Relaxed structures: MnAl

In MnAl, every Mn atom was replaced by Ti or Ni. Each began in the structure of MnAl, and the atoms and the lattice relaxed within its symmetry.

TiAl (P4/mmm), relaxed in LDA (CP2K):
{"group": "P4/mmm", "cell": {"a": 2.756, "c": 4.001}, "sites": [["Al", "1a", 0, 0, 0], ["Ti", "1d", 0.5, 0.5, 0.5]]}

NiAl (started in Pm-3m), relaxed in LDA (CP2K):
{"group": "P4/mmm", "cell": {"a": 2.825, "c": 2.817}, "sites": [["Al", "1a", 0, 0, 0], ["Ni", "1d", 0.5, 0.5, 0.5]]}

TiAl (P4/mmm), held on the lattice of MnAl, relaxed in PBEsol (GPAW):
{"group": "P4/mmm", "cell": {"a": 2.739, "c": 3.417}, "sites": [["Al", "1a", 0, 0, 0], ["Ti", "1d", 0.5, 0.5, 0.5]]}

TiAl (P4/mmm), held on the lattice of MnAl, relaxed in LDA (CP2K):
{"group": "P4/mmm", "cell": {"a": 2.683, "c": 3.411}, "sites": [["Al", "1a", 0, 0, 0], ["Ti", "1d", 0.5, 0.5, 0.5]]}
